Relaxed structures: CdSnO3

In CdSnO3, one Cd atom in 8 was replaced by P, Re or Ir. All runs used one cell of 40 atoms, in which the atoms and the lattice relaxed.

P substituting for Cd in CdSnO3 (R-3), 1 in 8, relaxed in r2SCAN:
{"group": "R3", "cell": {"a": 10.933, "c": 15.339}, "sites": [["Cd", "3a", 0, 0, 0.867], ["Cd", "9b", 0.0016, 0.506, 0.1309], ["Cd", "9b", 0.1672, 0.3358, 0.2016], ["O", "9b", 0.0031, 0.8445, 0.2733], ["O", "9b", 0.0045, 0.1405, 0.0615], ["O", "9b", 0.0047, 0.6986, 0.0789], ["O", "9b", 0.017, 0.1614, 0.743], ["O", "9b", 0.0232, 0.3547, 0.5975], ["O", "9b", 0.0282, 0.853, 0.5905], ["O", "9b", 0.1457, 0.6785, 0.5841], ["O", "9b", 0.1793, 0.4783, 0.0823], ["P", "3a", 0, 0, 0.1085], ["Sn", "3a", 0, 0, 0.3485], ["Sn", "3a", 0, 0, 0.6572], ["Sn", "9b", 0.1585, 0.8244, 0.9883], ["Sn", "9b", 0.1668, 0.3336, 0.6744]]}

P substituting for Cd in CdSnO3 (R-3), 1 in 8, relaxed in PBEsol:
{"group": "R3", "cell": {"a": 10.95, "c": 15.231}, "sites": [["Cd", "3a", 0, 0, 0.8678], ["Cd", "9b", 0.0014, 0.5054, 0.1303], ["Cd", "9b", 0.1679, 0.3371, 0.2023], ["O", "9b", 0.002, 0.8446, 0.2708], ["O", "9b", 0.0049, 0.1415, 0.0634], ["O", "9b", 0.0058, 0.698, 0.0797], ["O", "9b", 0.0167, 0.1609, 0.744], ["O", "9b", 0.0233, 0.354, 0.5963], ["O", "9b", 0.0287, 0.8528, 0.5897], ["O", "9b", 0.147, 0.679, 0.5836], ["O", "9b", 0.1788, 0.4785, 0.0825], ["P", "3a", 0, 0, 0.111], ["Sn", "3a", 0, 0, 0.3481], ["Sn", "3a", 0, 0, 0.657], ["Sn", "9b", 0.1588, 0.8247, 0.9877], ["Sn", "9b", 0.1669, 0.3339, 0.6751]]}

P substituting for Cd in CdSnO3 (R-3), 1 in 8, relaxed in r2SCAN+rVV10:
{"group": "R3", "cell": {"a": 10.912, "c": 15.208}, "sites": [["Cd", "3a", 0, 0, 0.8673], ["Cd", "9b", 0.0017, 0.506, 0.1307], ["Cd", "9b", 0.167, 0.336, 0.2014], ["O", "9b", 0.0032, 0.8446, 0.2727], ["O", "9b", 0.0048, 0.1409, 0.0622], ["O", "9b", 0.0051, 0.699, 0.0796], ["O", "9b", 0.0171, 0.1612, 0.7437], ["O", "9b", 0.0238, 0.3548, 0.5967], ["O", "9b", 0.0285, 0.8529, 0.5901], ["O", "9b", 0.1459, 0.6787, 0.5838], ["O", "9b", 0.1793, 0.4785, 0.0823], ["P", "3a", 0, 0, 0.1099], ["Sn", "3a", 0, 0, 0.3486], ["Sn", "3a", 0, 0, 0.6569], ["Sn", "9b", 0.1585, 0.8245, 0.9877], ["Sn", "9b", 0.1668, 0.3338, 0.675]]}

Re substituting for Cd in CdSnO3 (R-3), 1 in 8, spin-polarized, relaxed in r2SCAN:
{"group": "R3", "cell": {"a": 11.028, "c": 14.843}, "sites": [["Cd", "3a", 0, 0, 0.8702], ["Cd", "9b", 0.1671, 0.3361, 0.467], ["Cd", "9b", 0.1707, 0.3418, 0.2009], ["O", "9b", 0.0075, 0.164, 0.0782], ["O", "9b", 0.0091, 0.6511, 0.7406], ["O", "9b", 0.0205, 0.1602, 0.7469], ["O", "9b", 0.0266, 0.3499, 0.5944], ["O", "9b", 0.0288, 0.852, 0.5905], ["O", "9b", 0.1465, 0.1331, 0.2463], ["O", "9b", 0.1484, 0.6779, 0.5867], ["O", "9b", 0.1789, 0.4837, 0.0744], ["Re", "3a", 0, 0, 0.1478], ["Sn", "3a", 0, 0, 0.353], ["Sn", "3a", 0, 0, 0.6569], ["Sn", "9b", 0.0002, 0.5025, 0.6499], ["Sn", "9b", 0.1656, 0.8299, 0.6815]]}

Re substituting for Cd in CdSnO3 (R-3), 1 in 8, spin-polarized, relaxed in PBEsol:
{"group": "R3", "cell": {"a": 11.036, "c": 14.76}, "sites": [["Cd", "3a", 0, 0, 0.8711], ["Cd", "9b", 0.1669, 0.3361, 0.4664], ["Cd", "9b", 0.1704, 0.8288, 0.2013], ["O", "9b", 0.0082, 0.6503, 0.7414], ["O", "9b", 0.0085, 0.1637, 0.0788], ["O", "9b", 0.0198, 0.1596, 0.7477], ["O", "9b", 0.0257, 0.3483, 0.5933], ["O", "9b", 0.0287, 0.8514, 0.5898], ["O", "9b", 0.145, 0.1332, 0.2456], ["O", "9b", 0.1492, 0.6786, 0.5859], ["O", "9b", 0.1783, 0.4835, 0.0755], ["Re", "3a", 0, 0, 0.1476], ["Sn", "3a", 0, 0, 0.3535], ["Sn", "3a", 0, 0, 0.6566], ["Sn", "9b", 0.1645, 0.8312, 0.9826], ["Sn", "9b", 0.1657, 0.8298, 0.6821]]}

Re substituting for Cd in CdSnO3 (R-3), 1 in 8, spin-polarized, relaxed in r2SCAN+rVV10:
{"group": "R3", "cell": {"a": 11.005, "c": 14.727}, "sites": [["Cd", "3a", 0, 0, 0.871], ["Cd", "9b", 0.167, 0.336, 0.4664], ["Cd", "9b", 0.1705, 0.8292, 0.2013], ["O", "9b", 0.0081, 0.165, 0.0778], ["O", "9b", 0.0094, 0.651, 0.7412], ["O", "9b", 0.0207, 0.16, 0.7474], ["O", "9b", 0.0264, 0.3494, 0.5937], ["O", "9b", 0.0291, 0.8521, 0.59], ["O", "9b", 0.1466, 0.1331, 0.2465], ["O", "9b", 0.1483, 0.6782, 0.5862], ["O", "9b", 0.1787, 0.4834, 0.075], ["Re", "3a", 0, 0, 0.1477], ["Sn", "3a", 0, 0, 0.3539], ["Sn", "3a", 0, 0, 0.6566], ["Sn", "9b", 0.0004, 0.5024, 0.6496], ["Sn", "9b", 0.1657, 0.83, 0.6819]]}

Ir substituting for Cd in CdSnO3 (R-3), 1 in 8, relaxed in r2SCAN:
{"group": "R3", "cell": {"a": 10.976, "c": 14.824}, "sites": [["Cd", "3a", 0, 0, 0.8705], ["Cd", "9b", 0.166, 0.335, 0.4677], ["Cd", "9b", 0.1685, 0.8308, 0.1993], ["Ir", "3a", 0, 0, 0.1504], ["O", "9b", 0.0085, 0.6516, 0.7406], ["O", "9b", 0.0102, 0.1728, 0.0768], ["O", "9b", 0.0199, 0.1597, 0.7467], ["O", "9b", 0.0258, 0.3482, 0.5932], ["O", "9b", 0.0272, 0.8503, 0.5908], ["O", "9b", 0.1482, 0.6777, 0.5868], ["O", "9b", 0.1485, 0.1344, 0.2481], ["O", "9b", 0.1803, 0.0275, 0.4078], ["Sn", "3a", 0, 0, 0.3494], ["Sn", "3a", 0, 0, 0.6563], ["Sn", "9b", 0.0019, 0.5017, 0.6514], ["Sn", "9b", 0.1663, 0.8299, 0.682]]}

Ir substituting for Cd in CdSnO3 (R-3), 1 in 8, relaxed in PBEsol:
{"group": "R3", "cell": {"a": 10.993, "c": 14.732}, "sites": [["Cd", "3a", 0, 0, 0.8717], ["Cd", "9b", 0.1656, 0.335, 0.467], ["Cd", "9b", 0.1686, 0.8301, 0.2001], ["Ir", "3a", 0, 0, 0.1501], ["O", "9b", 0.0073, 0.6508, 0.7412], ["O", "9b", 0.0108, 0.1714, 0.0777], ["O", "9b", 0.0195, 0.1593, 0.7478], ["O", "9b", 0.0254, 0.3472, 0.5926], ["O", "9b", 0.0277, 0.8501, 0.5901], ["O", "9b", 0.1466, 0.1343, 0.2464], ["O", "9b", 0.149, 0.6784, 0.5858], ["O", "9b", 0.1798, 0.4856, 0.0753], ["Sn", "3a", 0, 0, 0.3501], ["Sn", "3a", 0, 0, 0.6562], ["Sn", "9b", 0.0018, 0.5017, 0.6506], ["Sn", "9b", 0.1665, 0.8297, 0.6827]]}

Ir substituting for Cd in CdSnO3 (R-3), 1 in 8, relaxed in r2SCAN+rVV10:
{"group": "R3", "cell": {"a": 10.958, "c": 14.713}, "sites": [["Cd", "3a", 0, 0, 0.8715], ["Cd", "9b", 0.1659, 0.335, 0.4671], ["Cd", "9b", 0.1683, 0.8306, 0.1998], ["Ir", "3a", 0, 0, 0.1501], ["O", "9b", 0.0086, 0.6513, 0.7411], ["O", "9b", 0.0104, 0.1728, 0.0767], ["O", "9b", 0.0203, 0.1597, 0.7474], ["O", "9b", 0.0256, 0.348, 0.5928], ["O", "9b", 0.0276, 0.8506, 0.5904], ["O", "9b", 0.1481, 0.678, 0.5862], ["O", "9b", 0.1485, 0.1344, 0.2479], ["O", "9b", 0.1804, 0.486, 0.0749], ["Sn", "3a", 0, 0, 0.3501], ["Sn", "3a", 0, 0, 0.6563], ["Sn", "9b", 0.0018, 0.5017, 0.6508], ["Sn", "9b", 0.1663, 0.8299, 0.6823]]}
